Relaxed structures: CaGe2O5

In CaGe2O5, one Ge atom in 8 (5-fold site) was replaced by Cu or Cd. All runs used one cell of 32 atoms, in which the atoms and the lattice relaxed.

Cu substituting for Ge (5-fold site) in CaGe2O5 (Pbam), 1 in 8, spin-polarized, relaxed in HSE06:
32
Lattice="0 0 5.7166 7.4617 -0.0945 0 -0.1072 8.2974 0" pbc="T T T"
O 1.139 0.481 0
Ca 4.766 1.271 0
Ca 1.017 2.796 0
O 4.923 3.602 0
O 2.622 4.507 0
Ca 6.405 5.482 0
Ca 2.52 6.834 0
O 6.17 7.795 0
Ge 7.448 -0.067 1.404
Ge 3.781 4.037 1.397
O 6.692 1.651 1.487
O 2.954 2.366 1.503
O 4.41 5.801 1.515
O 0.612 6.634 1.468
O 7.4 4.072 1.667
O 3.599 8.223 1.67
O 1.155 0.619 2.858
Ge 2.894 1.126 2.858
Ge 6.651 2.855 2.858
O 4.929 3.453 2.858
O 2.658 4.598 2.858
Cu 0.354 5.475 2.858
Ge 4.448 7.055 2.858
O 6.15 7.676 2.858
O 7.4 4.072 4.05
O 3.599 8.223 4.047
O 6.692 1.651 4.23
O 2.954 2.366 4.213
O 4.41 5.801 4.201
O 0.612 6.634 4.249
Ge 7.448 -0.067 4.312
Ge 3.781 4.037 4.32

Cu substituting for Ge (5-fold site) in CaGe2O5 (Pbam), 1 in 8, spin-polarized, relaxed in PBEsol:
32
Lattice="0 0 5.7235 7.3403 -0.0398 0 -0.0443 8.3184 0" pbc="T T T"
O 1.158 0.454 0
Ca 4.649 1.356 0
Ca 1.018 2.764 0
O 4.828 3.67 0
O 2.508 4.587 0
Ca 6.349 5.511 0
Ca 2.612 6.889 0
O 6.107 7.835 0
Ge 7.328 -0.039 1.408
Ge 3.661 4.125 1.417
O 6.56 1.702 1.463
O 2.887 2.398 1.479
O 4.44 5.867 1.475
O 0.709 6.614 1.45
O 0.014 4.132 1.662
O 3.61 8.285 1.659
O 1.129 0.612 2.862
Ge 2.866 1.181 2.862
Ge 6.55 2.891 2.862
O 4.832 3.507 2.862
O 2.604 4.814 2.862
Cu 0.567 5.419 2.862
Ge 4.414 7.081 2.862
O 6.129 7.722 2.862
O 0.014 4.132 4.062
O 3.61 8.285 4.064
O 2.887 2.398 4.245
O 4.44 5.867 4.249
Ge 7.328 -0.039 4.315
O 6.56 1.702 4.261
Ge 3.661 4.125 4.306
O 0.709 6.614 4.273

Cu substituting for Ge (5-fold site) in CaGe2O5 (Pbam), 1 in 8, spin-polarized, relaxed in r2SCAN:
32
Lattice="0 0 5.7192 7.3483 -0.0502 0 -0.0562 8.3157 0" pbc="T T T"
O 1.145 0.46 0
Ca 4.662 1.335 0
Ca 1.01 2.769 0
O 4.837 3.658 0
O 2.535 4.567 0
Ca 6.355 5.508 0
Ca 2.587 6.88 0
O 6.11 7.83 0
Ge 7.335 -0.046 1.408
Ge 3.683 4.103 1.41
O 6.569 1.685 1.478
O 2.895 2.399 1.495
O 4.42 5.85 1.495
O 0.688 6.625 1.459
O -0.001 4.135 1.666
O 3.6 8.275 1.666
O 1.134 0.613 2.86
Ge 2.861 1.169 2.86
Ge 6.555 2.882 2.86
O 4.846 3.507 2.86
O 2.617 4.791 2.86
Cu 0.513 5.43 2.86
Ge 4.413 7.084 2.86
O 6.118 7.711 2.86
O -0.001 4.135 4.053
O 3.6 8.275 4.053
O 6.569 1.685 4.241
O 2.895 2.399 4.224
O 4.42 5.85 4.225
Ge 7.335 -0.046 4.311
Ge 3.683 4.103 4.31
O 0.688 6.625 4.26

Cd substituting for Ge (5-fold site) in CaGe2O5 (Pbam), 1 in 8, relaxed in HSE06:
32
Lattice="0 0 5.7223 7.4494 -0.0418 0 -0.0473 8.4062 0" pbc="T T T"
O 1.135 0.514 0
Ca 4.703 1.385 0
Ca 1.12 2.803 0
O 4.851 3.727 0
O 2.578 4.641 0
Ca 6.33 5.601 0
Ca 2.713 6.981 0
O 6.218 7.967 0
O 0.726 6.78 1.348
Ge 7.425 0.015 1.399
Ge 3.717 4.174 1.439
O 6.635 1.7 1.492
O 2.987 2.389 1.485
O 4.522 5.932 1.495
O 7.367 4.045 1.615
O 3.675 8.358 1.68
O 1.151 0.617 2.861
Ge 2.912 1.179 2.861
Ge 6.576 2.884 2.861
O 4.925 3.55 2.861
O 2.68 4.678 2.861
Cd 0.569 5.507 2.861
Ge 4.507 7.153 2.861
O 6.255 7.775 2.861
O 3.675 8.358 4.043
O 7.367 4.045 4.107
O 6.635 1.7 4.231
O 2.987 2.389 4.238
O 4.522 5.932 4.227
Ge 7.425 0.015 4.323
Ge 3.717 4.174 4.283
O 0.726 6.78 4.374

Cd substituting for Ge (5-fold site) in CaGe2O5 (Pbam), 1 in 8, relaxed in PBEsol:
32
Lattice="0 0 5.7399 7.4262 -0.0384 0 -0.0433 8.4188 0" pbc="T T T"
O 1.156 0.524 0
Ca 4.675 1.393 0
Ca 1.101 2.812 0
O 4.857 3.729 0
O 2.553 4.656 0
Ca 6.338 5.606 0
Ca 2.727 6.991 0
O 6.178 7.978 0
O 0.745 6.789 1.319
Ge 7.404 0.011 1.399
Ge 3.708 4.185 1.442
O 6.589 1.704 1.48
O 2.963 2.395 1.47
O 4.522 5.947 1.479
O 7.345 4.042 1.601
O 3.669 8.375 1.673
O 1.139 0.631 2.87
Ge 2.909 1.192 2.87
Ge 6.569 2.896 2.87
O 4.897 3.549 2.87
O 2.664 4.708 2.87
Cd 0.582 5.521 2.87
Ge 4.492 7.158 2.87
O 6.252 7.767 2.87
O 7.345 4.042 4.139
O 3.669 8.375 4.067
Ge 7.404 0.011 4.34
O 6.589 1.704 4.26
O 2.963 2.395 4.27
Ge 3.708 4.185 4.298
O 4.522 5.947 4.261
O 0.745 6.789 4.421

Cd substituting for Ge (5-fold site) in CaGe2O5 (Pbam), 1 in 8, relaxed in r2SCAN:
32
Lattice="0 0 5.7313 7.4168 -0.0381 0 -0.0428 8.4264 0" pbc="T T T"
O 1.143 0.524 0
Ca 4.67 1.393 0
Ca 1.1 2.813 0
O 4.841 3.737 0
O 2.558 4.657 0
Ca 6.329 5.611 0
Ca 2.726 6.999 0
O 6.181 7.989 0
O 0.74 6.806 1.33
Ge 7.393 0.016 1.399
Ge 3.703 4.188 1.442
O 6.588 1.701 1.493
O 2.965 2.399 1.482
O 4.511 5.949 1.492
O 7.331 4.044 1.605
O 3.666 8.383 1.678
O 1.144 0.623 2.866
Ge 2.904 1.19 2.866
Ge 6.556 2.898 2.866
O 4.899 3.56 2.866
O 2.663 4.698 2.866
Cd 0.579 5.526 2.866
Ge 4.489 7.168 2.866
O 6.239 7.784 2.866
O 7.331 4.044 4.126
O 3.666 8.383 4.053
O 6.588 1.701 4.238
O 2.965 2.399 4.249
O 4.511 5.949 4.24
Ge 7.393 0.016 4.332
Ge 3.703 4.188 4.29
O 0.74 6.806 4.402
